Relaxed structures: Al2Te3

A uniaxial stress strained Al2Te3 along [11-20]. Positive strain is tensile. The atoms and the rest of the lattice relaxed, so that the only stress is the imposed one.

Al2Te3 (P-3m1), -2.4% uniaxial strain along [11-20], relaxed in PBE+D3(BJ) (VASP):
{"group": "C2/m", "cell": {"a": 6.934, "b": 3.885, "c": 9.808, "beta": 90.2}, "sites": [["Al", "4i", 0.1657, 0.5, 0.1899], ["Te", "2a", 0, 0, 0], ["Te", "4i", 0.1638, 0.5, 0.6655]]}

Al2Te3 (P-3m1), -1.2% uniaxial strain along [11-20], relaxed in PBE+D3(BJ) (VASP):
{"group": "C2/m", "cell": {"a": 6.917, "b": 3.933, "c": 9.735, "beta": 90.08}, "sites": [["Al", "4i", 0.166, 0.5, 0.1908], ["Te", "2a", 0, 0, 0], ["Te", "4i", 0.1656, 0.5, 0.6648]]}

Al2Te3 (P-3m1), +1.2% uniaxial strain along [11-20], relaxed in PBE+D3(BJ) (VASP):
{"group": "C2/m", "cell": {"a": 6.869, "b": 4.028, "c": 9.647, "beta": 90.07}, "sites": [["Al", "4i", 0.1674, 0.5, 0.8084], ["Te", "2a", 0, 0, 0], ["Te", "4i", 0.1675, 0.5, 0.3356]]}

Al2Te3 (P-3m1), +2.4% uniaxial strain along [11-20], relaxed in PBE+D3(BJ) (VASP):
{"group": "C2/m", "cell": {"a": 6.842, "b": 4.076, "c": 9.605, "beta": 90.1}, "sites": [["Al", "4i", 0.1681, 0.5, 0.808], ["Te", "2a", 0, 0, 0], ["Te", "4i", 0.1682, 0.5, 0.3359]]}

Al2Te3 (P-3m1), +2.4% uniaxial strain along [11-20], other dimensions held, relaxed in PBE+D3(BJ) (VASP):
{"group": "C2/m", "cell": {"a": 6.894, "b": 4.076, "c": 9.694, "beta": 90.0}, "sites": [["Al", "4i", 0.1684, 0.5, 0.1911], ["Te", "2a", 0, 0, 0], ["Te", "4i", 0.1668, 0.5, 0.6668]]}
